Relaxed structures: NbCo2

Biaxial strain was applied to NbCo2 in the (10-10) plane. Positive strain is tensile. The atoms and the rest of the lattice relaxed, so that the only stress is the imposed one.

NbCo2 (P63/mmc), -1.5% biaxial strain in the (10-10) plane, spin-polarized, relaxed in PBEsol:
{"group": "Cmcm", "cell": {"a": 4.641, "b": 8.26, "c": 7.536}, "sites": [["Co", "4a", 0, 0, 0], ["Co", "4c", 0, 0.1672, 0.75], ["Co", "8g", 0.2469, 0.4142, 0.75], ["Nb", "8f", 0, 0.334, 0.0644]]}

NbCo2 (P63/mmc), -1.5% biaxial strain in the (10-10) plane, spin-polarized, relaxed in r2SCAN (doubtful):
{"group": "Cmcm", "cell": {"a": 4.72, "b": 8.464, "c": 7.783}, "sites": [["Co", "4a", 0, 0, 0], ["Co", "4c", 0, 0.1683, 0.75], ["Co", "8g", 0.2456, 0.4142, 0.75], ["Nb", "8f", 0, 0.3347, 0.0585]]}

NbCo2 (P63/mmc), -1.5% biaxial strain in the (10-10) plane, spin-polarized, relaxed in HSE06 (doubtful):
{"group": "Cmcm", "cell": {"a": 4.713, "b": 8.635, "c": 8.079}, "sites": [["Co", "4a", 0, 0, 0], ["Co", "4c", 0, 0.1669, 0.75], ["Co", "8g", 0.2487, 0.413, 0.75], ["Nb", "8f", 0, 0.3377, 0.0569]]}

NbCo2 (P63/mmc), -3% biaxial strain in the (10-10) plane, spin-polarized, relaxed in PBEsol:
{"group": "Cmcm", "cell": {"a": 4.57, "b": 8.371, "c": 7.421}, "sites": [["Co", "4a", 0, 0, 0], ["Co", "4c", 0, 0.1662, 0.75], ["Co", "8g", 0.2465, 0.4122, 0.75], ["Nb", "8f", 0, 0.3349, 0.0638]]}

NbCo2 (P63/mmc), -3% biaxial strain in the (10-10) plane, spin-polarized, relaxed in r2SCAN (doubtful):
{"group": "Cmcm", "cell": {"a": 4.648, "b": 8.625, "c": 7.665}, "sites": [["Co", "4a", 0, 0, 0], ["Co", "4c", 0, 0.1668, 0.75], ["Co", "8g", 0.2452, 0.4129, 0.75], ["Nb", "8f", 0, 0.3355, 0.0575]]}

NbCo2 (P63/mmc), -3% biaxial strain in the (10-10) plane, spin-polarized, relaxed in HSE06 (doubtful):
{"group": "Cmcm", "cell": {"a": 4.641, "b": 8.74, "c": 7.956}, "sites": [["Co", "4a", 0, 0, 0], ["Co", "4c", 0, 0.1659, 0.75], ["Co", "8g", 0.2481, 0.4112, 0.75], ["Nb", "8f", 0, 0.3386, 0.0585]]}

NbCo2 (P63/mmc), -4.5% biaxial strain in the (10-10) plane, spin-polarized, relaxed in PBEsol:
{"group": "Cmcm", "cell": {"a": 4.5, "b": 8.501, "c": 7.307}, "sites": [["Co", "4a", 0, 0, 0], ["Co", "4c", 0, 0.1654, 0.75], ["Co", "8g", 0.2465, 0.4095, 0.75], ["Nb", "8f", 0, 0.3363, 0.0631]]}

NbCo2 (P63/mmc), -4.5% biaxial strain in the (10-10) plane, spin-polarized, relaxed in r2SCAN (doubtful):
{"group": "Cmcm", "cell": {"a": 4.576, "b": 8.772, "c": 7.546}, "sites": [["Co", "4a", 0, 0, 0], ["Co", "4c", 0, 0.1664, 0.75], ["Co", "8g", 0.2452, 0.4126, 0.75], ["Nb", "8f", 0, 0.3361, 0.0574]]}

NbCo2 (P63/mmc), -4.5% biaxial strain in the (10-10) plane, other dimensions held, spin-polarized, relaxed in PBEsol:
{"group": "Cmcm", "cell": {"a": 4.5, "b": 8.161, "c": 7.307}, "sites": [["Co", "4a", 0, 0, 0], ["Co", "4c", 0, 0.1664, 0.75], ["Co", "8g", 0.2467, 0.4132, 0.75], ["Nb", "8f", 0, 0.3343, 0.0646]]}

NbCo2 (P63/mmc), -4.5% biaxial strain in the (10-10) plane, other dimensions held, spin-polarized, relaxed in r2SCAN (doubtful):
{"group": "Cmcm", "cell": {"a": 4.576, "b": 8.299, "c": 7.546}, "sites": [["Co", "4a", 0, 0, 0], ["Co", "4c", 0, 0.1687, 0.75], ["Co", "8g", 0.2454, 0.4144, 0.75], ["Nb", "8f", 0, 0.3346, 0.0595]]}

NbCo2 (P63/mmc), -4.5% biaxial strain in the (10-10) plane, other dimensions held, spin-polarized, relaxed in HSE06 (doubtful):
{"group": "Cmcm", "cell": {"a": 4.569, "b": 8.287, "c": 7.833}, "sites": [["Co", "4a", 0, 0, 0], ["Co", "4c", 0, 0.1637, 0.75], ["Co", "8g", 0.2451, 0.412, 0.75], ["Nb", "8f", 0, 0.3363, 0.0594]]}
